Relaxed structures: InAl2P3

Hydrostatic pressure was applied to InAl2P3. The atoms and the lattice relaxed at each pressure.

InAl2P3 (P3m1), at 2 GPa, relaxed in PBE (VASP):
{"group": "P3m1", "cell": {"a": 3.961, "c": 9.726}, "sites": [["Al", "1b", "1/3", "2/3", 0.6601], ["Al", "1c", "2/3", "1/3", 0.3407], ["In", "1a", 0, 0, 0.9978], ["P", "1a", 0, 0, 0.7356], ["P", "1b", "1/3", "2/3", 0.4166], ["P", "1c", "2/3", "1/3", 0.0993]]}

InAl2P3 (P3m1), at 4 GPa, relaxed in PBE (VASP):
{"group": "P3m1", "cell": {"a": 3.93, "c": 9.653}, "sites": [["Al", "1b", "1/3", "2/3", 0.6602], ["Al", "1c", "2/3", "1/3", 0.341], ["In", "1a", 0, 0, 0.9974], ["P", "1a", 0, 0, 0.7354], ["P", "1b", "1/3", "2/3", 0.4165], ["P", "1c", "2/3", "1/3", 0.0995]]}

InAl2P3 (P3m1), at 6 GPa, relaxed in PBE (VASP):
{"group": "P3m1", "cell": {"a": 3.902, "c": 9.587}, "sites": [["Al", "1b", "1/3", "2/3", 0.6603], ["Al", "1c", "2/3", "1/3", 0.3412], ["In", "1a", 0, 0, 0.997], ["P", "1a", 0, 0, 0.7352], ["P", "1b", "1/3", "2/3", 0.4165], ["P", "1c", "2/3", "1/3", 0.0998]]}

InAl2P3 (P3m1), at 8 GPa, relaxed in PBE (VASP):
{"group": "P3m1", "cell": {"a": 3.876, "c": 9.526}, "sites": [["Al", "1b", "1/3", "2/3", 0.6603], ["Al", "1c", "2/3", "1/3", 0.3415], ["In", "1a", 0, 0, 0.9966], ["P", "1a", 0, 0, 0.735], ["P", "1b", "1/3", "2/3", 0.4165], ["P", "1c", "2/3", "1/3", 0.1]]}
